Relaxed structures: HgTe

In HgTe, one Hg atom in 12 was replaced by Sc, Zr or Re. All runs used one cell of 24 atoms, in which the atoms and the lattice relaxed.

Sc substituting for Hg in HgTe (P3221), 1 in 12, relaxed in PBEsol (Quantum ESPRESSO):
24
Lattice="8.8873 0 0 -4.4437 7.6003 -0.1779 0 -0.219 10.4101" pbc="T T T"
Hg 3.704 6.204 -0.136
Hg -0.718 6.273 -0.127
Hg 1.485 2.494 -0.02
Hg 6.127 2.491 0.113
Te 4.084 3.734 1.643
Te -0.36 3.793 1.649
Te 1.99 -0.037 1.735
Te 6.462 -0.037 1.735
Hg 1.684 5.036 3.179
Hg -2.959 5.034 3.313
Hg -0.74 1.323 3.428
Hg 3.726 1.254 3.419
Te 1.275 2.055 5.116
Te 5.707 2.005 5.152
Te 3.507 5.816 5.285
Te -1.151 5.965 5.251
Hg -0.646 3.732 6.815
Sc 1.196 -0.146 6.94
Hg 5.813 -0.146 6.94
Hg 3.798 3.577 6.888
Te -0.936 1.492 8.417
Te 3.293 1.344 8.451
Te -3.168 5.253 8.586
Te 1.264 5.303 8.551

Sc substituting for Hg in HgTe (P3221), 1 in 12, relaxed in r2SCAN (VASP):
24
Lattice="9.6195 0 0 -4.8098 7.6065 -0.3311 0 -0.4205 10.7751" pbc="T T T"
Hg 4.165 6.35 -0.202
Hg 7.193 2.725 0.247
Te 0.028 3.863 1.605
Te 4.838 3.603 1.655
Te 2.327 -0.07 1.796
Te 7.204 -0.07 1.796
Hg 2.383 4.741 3.014
Hg -0.645 1.117 3.462
Hg 6.394 4.881 3.463
Hg 4.041 1.05 3.564
Te 1.186 1.893 5.256
Te 5.923 1.761 5.373
Te -1.599 5.772 5.437
Te 3.605 5.704 5.483
Hg 4.028 3.45 7.044
Hg -0.782 3.595 6.992
Sc 0.993 -0.28 7.183
Hg 6.123 -0.28 7.183
Te 3.211 1.274 8.598
Te 8.415 1.342 8.553
Te 1.113 5.285 8.662
Te 5.996 5.153 8.779
Hg -0.769 5.996 10.471
Hg 1.584 2.165 10.572

Zr substituting for Hg in HgTe (P3221), 1 in 12, relaxed in PBEsol (Quantum ESPRESSO) (doubtful):
24
Lattice="8.8105 0 0 -4.4053 7.5442 -0.1469 0 -0.187 10.4447" pbc="T T T"
Hg 3.703 6.166 -0.093
Hg -0.638 6.291 -0.112
Hg 1.504 2.497 0.032
Hg 5.979 2.477 0.16
Te -0.493 3.76 1.625
Te 1.967 -0.031 1.741
Te 6.362 -0.031 1.741
Te 3.912 3.722 1.71
Hg 1.574 5.005 3.175
Hg -2.901 4.984 3.303
Hg 3.768 1.191 3.446
Hg -0.702 1.316 3.428
Te 1.338 2.073 5.123
Te 5.718 2.062 5.202
Te 3.545 5.866 5.264
Te -1.17 6.005 5.33
Hg -0.645 3.686 6.843
Hg 3.76 3.609 6.937
Zr 1.044 -0.125 6.963
Hg 5.808 -0.125 6.963
Te 3.235 1.29 8.449
Te -0.861 1.429 8.515
Te 1.312 5.233 8.577
Te -3.067 5.222 8.656
